Relaxed structures: TiCo

In TiCo, every Ti atom was replaced by Al, Nb or Ta. Each began in the structure of TiCo, and the atoms and the lattice relaxed within its symmetry.

AlCo (P-6m2), spin-polarized, relaxed in PBEsol (VASP):
{"group": "P-6m2", "cell": {"a": 2.706, "c": 3.753}, "sites": [["Al", "1a", 0, 0, 0], ["Co", "1d", "1/3", "2/3", 0.5]]}

AlCo (P-6m2), held on the lattice of TiCo, spin-polarized, relaxed in PBEsol (VASP):
{"group": "P-6m2", "cell": {"a": 2.821, "c": 3.756}, "sites": [["Al", "1a", 0, 0, 0], ["Co", "1d", "1/3", "2/3", 0.5]]}
